Relaxed structures: Ga2O3

Shear strain was applied to Ga2O3 between [001] and [010]. The strain is the decrease of the right angle between them, in hundredths of a radian. Only the atoms relaxed in the strained cells.

Ga2O3 (C2/m), +1.12% shear strain between [001] and [010], relaxed in PBEsol (VASP):
{"group": "P-1", "cell": {"a": 3.05, "b": 5.814, "c": 6.323, "alpha": 103.16, "beta": 103.8, "gamma": 90.64}, "sites": [["Ga", "2i", 0.0886, 0.795, 0.1808], ["Ga", "2i", 0.3403, 0.6859, 0.6825], ["O", "2i", 0.1634, 0.1092, 0.3303], ["O", "2i", 0.1737, 0.5629, 0.3465], ["O", "2i", 0.4981, 0.2559, 0.9925]]}

Ga2O3 (C2/m), +2.25% shear strain between [001] and [010], relaxed in PBEsol (VASP):
{"group": "P-1", "cell": {"a": 3.05, "b": 5.814, "c": 6.319, "alpha": 103.01, "beta": 103.66, "gamma": 91.29}, "sites": [["Ga", "2i", 0.0866, 0.7949, 0.1806], ["Ga", "2i", 0.3392, 0.6861, 0.6825], ["O", "2i", 0.1615, 0.1091, 0.3301], ["O", "2i", 0.1742, 0.563, 0.3465], ["O", "2i", 0.4998, 0.744, 0.0074]]}

Ga2O3 (C2/m), +3.38% shear strain between [001] and [010], relaxed in PBEsol (VASP):
{"group": "P-1", "cell": {"a": 3.051, "b": 5.815, "c": 6.316, "alpha": 102.85, "beta": 103.52, "gamma": 91.94}, "sites": [["Ga", "2i", 0.0846, 0.7947, 0.1804], ["Ga", "2i", 0.3381, 0.6864, 0.6823], ["O", "2i", 0.1596, 0.1089, 0.33], ["O", "2i", 0.1747, 0.5632, 0.3466], ["O", "2i", 0.4977, 0.7438, 0.0072]]}
